Relaxed structures: Y2RhSi2

In Y2RhSi2, one Rh atom in 6 was replaced by Ag or Pt. All runs used one cell of 30 atoms, in which the atoms and the lattice relaxed.

Y2RhSi2 (C2/m), relaxed in HSE06:
{"group": "C2/m", "cell": {"a": 10.543, "b": 4.201, "c": 10.029, "beta": 118.64}, "sites": [["Rh", "4i", 0.2275, 0.5, 0.875], ["Si", "4i", 0.0109, 0.5, 0.3784], ["Si", "4i", 0.1413, 0.5, 0.0644], ["Y", "4i", 0.0009, 0, 0.1746], ["Y", "4i", 0.1845, 0, 0.6104]]}

Y2RhSi2 (C2/m), relaxed in HISS:
{"group": "C2/m", "cell": {"a": 10.51, "b": 4.198, "c": 10.007, "beta": 118.58}, "sites": [["Rh", "4i", 0.2282, 0.5, 0.8754], ["Si", "4i", 0.0108, 0.5, 0.3789], ["Si", "4i", 0.1404, 0.5, 0.0637], ["Y", "4i", 0.0002, 0, 0.1744], ["Y", "4i", 0.1847, 0, 0.611]]}

Ag substituting for Rh in Y2RhSi2 (C2/m), 1 in 6, relaxed in r2SCAN:
30
Lattice="5.2768 -6.3447 0.0103 -5.2768 -6.3447 -0.0103 4.8422 0 -8.8691" pbc="T T T"
Si 5.957 -10.503 -8.336
Si 6.014 -6.345 -8.273
Si 5.957 -2.186 -8.336
Rh 7.118 -8.465 -7.741
Rh 7.118 -4.225 -7.741
Ag 1.782 -6.345 -7.609
Y 4.005 -8.444 -7.336
Y 9.234 -6.345 -7.304
Y 4.005 -4.245 -7.336
Si 3.116 -10.564 -5.508
Si 3.116 -2.125 -5.508
Y 0.997 -8.492 -5.402
Si 3.241 -6.345 -5.388
Y 6.277 -6.345 -5.383
Y 0.997 -4.198 -5.402
Y -1.43 -6.345 -3.497
Si 1.718 -10.573 -3.376
Y 3.846 -8.466 -3.439
Si 1.745 -6.345 -3.376
Y 3.846 -4.224 -3.439
Si 1.718 -2.117 -3.376
Y 0.837 -8.438 -1.567
Y -4.409 -6.345 -1.564
Y 0.837 -4.252 -1.567
Rh -2.28 -8.486 -1.162
Rh -2.28 -4.203 -1.162
Rh 3.015 -6.345 -1.106
Si -1.127 -6.345 -0.658
Si -1.168 -10.578 -0.573
Si -1.168 -2.111 -0.573

Ag substituting for Rh in Y2RhSi2 (C2/m), 1 in 6, relaxed in PBEsol:
30
Lattice="5.2431 -6.2807 0.0115 -5.2431 -6.2807 -0.0115 4.8091 0 -8.7628" pbc="T T T"
Si 5.917 -10.402 -8.229
Si 5.969 -6.281 -8.174
Si 5.917 -2.159 -8.229
Rh 7.079 -8.378 -7.657
Rh 7.079 -4.183 -7.657
Ag 1.794 -6.281 -7.543
Y 3.998 -8.365 -7.232
Y 9.195 -6.281 -7.204
Y 3.998 -4.197 -7.232
Si 3.097 -10.46 -5.452
Si 3.097 -2.101 -5.452
Y 0.983 -8.403 -5.325
Si 3.22 -6.281 -5.335
Y 6.231 -6.281 -5.306
Y 0.983 -4.158 -5.325
Y -1.411 -6.281 -3.472
Y 3.826 -8.386 -3.413
Y 3.826 -4.176 -3.413
Si 1.704 -10.468 -3.325
Si 1.73 -6.281 -3.322
Si 1.704 -2.093 -3.325
Y 0.815 -8.358 -1.559
Y 0.815 -4.203 -1.559
Y 6.08 -6.281 -1.535
Rh -2.274 -8.394 -1.132
Rh 2.976 -6.281 -1.083
Rh -2.274 -4.167 -1.132
Si -1.128 -6.281 -0.65
Si -1.161 -10.472 -0.574
Si -1.161 -2.09 -0.574

Ag substituting for Rh in Y2RhSi2 (C2/m), 1 in 6, relaxed in HSE06:
30
Lattice="5.2615 -6.3387 0.0176 -5.2615 -6.3387 -0.0176 4.8158 0 -8.8331" pbc="T T T"
Si 5.927 -10.489 -8.304
Si 5.927 -2.188 -8.304
Si 5.98 -6.339 -8.232
Rh 7.088 -8.459 -7.714
Rh 7.088 -4.219 -7.714
Ag 1.765 -6.339 -7.583
Y 3.982 -8.434 -7.31
Y 9.185 -6.339 -7.272
Y 3.982 -4.243 -7.31
Si 3.102 -10.553 -5.49
Si 3.102 -2.124 -5.49
Y 0.994 -8.493 -5.39
Si 3.23 -6.339 -5.366
Y 6.256 -6.339 -5.358
Y 0.994 -4.185 -5.39
Y -1.442 -6.339 -3.473
Si 1.706 -10.562 -3.356
Y 3.824 -8.455 -3.416
Si 1.733 -6.339 -3.36
Y 3.824 -4.222 -3.416
Si 1.706 -2.115 -3.356
Y 0.83 -8.427 -1.558
Y -4.392 -6.339 -1.563
Y 0.83 -4.251 -1.558
Rh -2.274 -8.486 -1.161
Rh -2.274 -4.191 -1.161
Rh 3.009 -6.339 -1.09
Si -1.111 -6.339 -0.661
Si -1.166 -10.57 -0.571
Si -1.166 -2.108 -0.571

Ag substituting for Rh in Y2RhSi2 (C2/m), 1 in 6, relaxed in HISS:
30
Lattice="5.2449 -6.3361 0.0192 -5.2449 -6.3361 -0.0192 4.798 0 -8.8209" pbc="T T T"
Si 5.903 -10.483 -8.297
Si 5.903 -2.19 -8.297
Si 5.952 -6.336 -8.226
Rh 7.059 -8.455 -7.703
Rh 7.059 -4.217 -7.703
Ag 1.75 -6.336 -7.572
Y 3.958 -8.429 -7.303
Y 9.146 -6.336 -7.264
Y 3.958 -4.243 -7.303
Si 3.087 -10.549 -5.478
Si 3.087 -2.123 -5.478
Y 0.988 -8.491 -5.385
Si 3.207 -6.336 -5.355
Y 6.235 -6.336 -5.357
Y 0.988 -4.181 -5.385
Y -1.438 -6.336 -3.462
Si 1.704 -10.557 -3.357
Y 3.811 -8.449 -3.406
Si 1.727 -6.336 -3.359
Y 3.811 -4.223 -3.406
Si 1.704 -2.115 -3.357
Y 0.832 -8.423 -1.553
Y -4.365 -6.336 -1.558
Y 0.832 -4.249 -1.553
Rh -2.262 -8.49 -1.166
Rh -2.262 -4.182 -1.166
Rh 3.009 -6.336 -1.087
Si -1.096 -6.336 -0.653
Si -1.16 -10.567 -0.562
Si -1.16 -2.106 -0.562

Pt substituting for Rh in Y2RhSi2 (C2/m), 1 in 6, relaxed in r2SCAN:
30
Lattice="5.2361 -6.3454 0.0078 -5.2361 -6.3454 -0.0078 4.8092 0 -8.896" pbc="T T T"
Si 6.005 -10.551 -8.363
Si 6.005 -2.14 -8.363
Si 5.948 -6.345 -8.319
Rh 7.045 -8.452 -7.742
Rh 7.045 -4.239 -7.742
Pt 1.7 -6.345 -7.498
Y 3.941 -8.437 -7.365
Y 3.941 -4.254 -7.365
Y 9.188 -6.345 -7.335
Si 3.084 -10.569 -5.526
Si 3.084 -2.122 -5.526
Y 0.982 -8.47 -5.439
Si 3.16 -6.345 -5.431
Y 6.22 -6.345 -5.429
Y 0.982 -4.221 -5.439
Y -1.419 -6.345 -3.465
Si 1.705 -10.573 -3.413
Y 3.827 -8.464 -3.449
Si 1.741 -6.345 -3.366
Y 3.827 -4.227 -3.449
Si 1.705 -2.118 -3.413
Y 0.84 -8.456 -1.558
Y 0.84 -4.235 -1.558
Y -4.334 -6.345 -1.534
Rh -2.208 -8.518 -1.262
Rh -2.208 -4.173 -1.262
Rh 2.999 -6.345 -1.137
Si -1.148 -10.597 -0.56
Si -1.209 -6.345 -0.571
Si -1.148 -2.094 -0.56

Pt substituting for Rh in Y2RhSi2 (C2/m), 1 in 6, relaxed in PBEsol:
30
Lattice="5.2349 -6.2674 0.0109 -5.2349 -6.2674 -0.0109 4.8025 0 -8.7444" pbc="T T T"
Si 5.952 -10.415 -8.193
Si 5.955 -6.267 -8.162
Si 5.952 -2.12 -8.193
Rh 7.069 -8.356 -7.641
Rh 7.069 -4.179 -7.641
Pt 1.793 -6.267 -7.54
Y 3.993 -8.355 -7.211
Y -1.26 -6.267 -7.215
Y 3.993 -4.18 -7.211
Si 3.093 -10.443 -5.442
Si 3.157 -6.267 -5.386
Si 3.093 -2.091 -5.442
Y 0.99 -8.356 -5.333
Y 6.216 -6.267 -5.306
Y 0.99 -4.179 -5.333
Y 3.818 -8.364 -3.415
Y -1.419 -6.267 -3.436
Y 3.818 -4.17 -3.415
Si 1.701 -10.444 -3.319
Si 1.719 -6.267 -3.306
Si 1.701 -2.09 -3.319
Y 0.811 -8.347 -1.547
Y 6.064 -6.267 -1.523
Y 0.811 -4.187 -1.547
Rh -2.264 -8.377 -1.135
Rh 2.964 -6.267 -1.089
Rh -2.264 -4.158 -1.135
Si -1.154 -10.454 -0.572
Si -1.168 -6.267 -0.59
Si -1.154 -2.081 -0.572

Pt substituting for Rh in Y2RhSi2 (C2/m), 1 in 6, relaxed in HSE06:
30
Lattice="5.2141 -6.3432 0.0134 -5.2141 -6.3432 -0.0134 4.7794 0 -8.869" pbc="T T T"
Si 5.984 -10.548 -8.345
Si 5.909 -6.343 -8.295
Si 5.984 -2.138 -8.345
Rh 6.995 -8.443 -7.705
Rh 6.995 -4.243 -7.705
Pt 1.674 -6.343 -7.461
Y 3.903 -8.428 -7.349
Y 9.14 -6.343 -7.313
Y 3.903 -4.259 -7.349
Si 3.06 -10.566 -5.514
Si 3.06 -2.121 -5.514
Y 0.969 -8.473 -5.429
Si 3.132 -6.343 -5.41
Y 6.19 -6.343 -5.417
Y 0.969 -4.213 -5.429
Y -1.414 -6.343 -3.452
Si 1.698 -10.569 -3.405
Y 3.806 -8.457 -3.428
Y 3.806 -4.229 -3.428
Si 1.698 -2.118 -3.405
Si 1.733 -6.343 -3.346
Y 0.836 -8.456 -1.546
Y -4.3 -6.343 -1.53
Y 0.836 -4.23 -1.546
Rh -2.178 -8.526 -1.292
Rh -2.178 -4.16 -1.292
Rh 2.996 -6.343 -1.132
Si -1.217 -6.343 -0.56
Si -1.149 -10.595 -0.549
Si -1.149 -2.092 -0.549

Pt substituting for Rh in Y2RhSi2 (C2/m), 1 in 6, relaxed in HISS:
30
Lattice="5.1628 -6.363 0.0109 -5.1628 -6.363 -0.0109 4.7368 0 -8.9255" pbc="T T T"
Si 5.921 -10.578 -8.405
Si 5.918 -6.363 -8.397
Si 5.921 -2.148 -8.405
Rh 6.826 -8.474 -7.592
Rh 6.826 -4.252 -7.592
Pt 1.629 -6.363 -7.531
Y 3.833 -8.482 -7.416
Y 8.986 -6.363 -7.395
Y 3.833 -4.244 -7.416
Si 3.025 -10.606 -5.509
Y 0.938 -8.507 -5.467
Si 3.041 -6.363 -5.466
Y 6.109 -6.363 -5.467
Y 0.938 -4.219 -5.467
Si 3.025 -2.12 -5.509
Y -1.37 -6.363 -3.461
Si 1.714 -10.607 -3.433
Y 3.791 -8.484 -3.449
Si 1.714 -6.363 -3.414
Y 3.791 -4.242 -3.449
Si 1.714 -2.119 -3.433
Y 0.895 -8.489 -1.522
Y -4.238 -6.363 -1.517
Y 0.895 -4.237 -1.522
Rh -2.073 -8.51 -1.371
Rh -2.073 -4.217 -1.371
Rh 3.066 -6.363 -1.312
Si -1.175 -10.614 -0.53
Si -1.19 -6.363 -0.536
Si -1.175 -2.112 -0.53
